Relaxed structures: Fe2IrRh6

Films of Fe2IrRh6 were cut with (001) or (100) faces. Each has the bulk's composition, and bare surfaces. Indices refer to the conventional cell of the ordered crystal (C2/m). The in-plane lattice was held at the bulk's, and all atoms relaxed.

Fe2IrRh6 (C2/m), spin-polarized, relaxed in PBEsol:
{"group": "C2/m", "cell": {"a": 13.758, "b": 2.673, "c": 7.135, "beta": 115.45}, "sites": [["Fe", "4i", 0.1476, 0, 0.6634], ["Ir", "2a", 0, 0, 0], ["Rh", "4i", 0.0196, 0.5, 0.3382], ["Rh", "4i", 0.167, 0.5, 0.9955], ["Rh", "4i", 0.1897, 0, 0.3346]]}

The (001) surface of Fe2IrRh6 (C2/m), 12.9 Å film, spin-polarized, relaxed in PBEsol:
18
Lattice="2.6731 0 0 -1.3365 6.8789 0 0 0 23.7995" pbc="T T F"
Rh 1.337 2.294 6.532
Rh 0 4.616 6.524
Fe 1.337 6.87 6.598
Rh 1.337 0.734 8.667
Ir 0 3.042 8.692
Rh 1.337 5.365 8.686
Rh 0 1.489 10.842
Fe 0 6.12 10.836
Rh 1.337 3.835 10.851
Rh 1.337 5.364 12.948
Rh 1.337 0.832 12.958
Fe 0 3.08 12.963
Rh 0 1.586 15.133
Rh 1.337 3.835 15.113
Ir 0 6.157 15.107
Fe 1.337 2.329 17.201
Rh 0 0.026 17.267
Rh 0 4.583 17.276

The (100) surface of Fe2IrRh6 (C2/m), 12.4 Å film, spin-polarized, relaxed in PBEsol:
18
Lattice="2.6731 0 0 0 7.1346 0 0 0 23.9251" pbc="T T F"
Rh 1.337 2.927 6.572
Rh 0 5.202 6.798
Fe 1.337 0.336 7.082
Rh 0 1.884 8.611
Ir 1.337 4.2 8.859
Rh 0 6.488 9.109
Fe 1.337 0.909 10.699
Rh 0 3.162 10.92
Rh 1.337 5.442 11.214
Rh 0 7.093 12.711
Rh 1.337 2.238 13.006
Fe 0 4.491 13.227
Rh 1.337 6.047 14.816
Ir 0 1.199 15.066
Rh 1.337 3.516 15.314
Fe 0 5.064 16.843
Rh 1.337 0.198 17.127
Rh 0 2.472 17.353
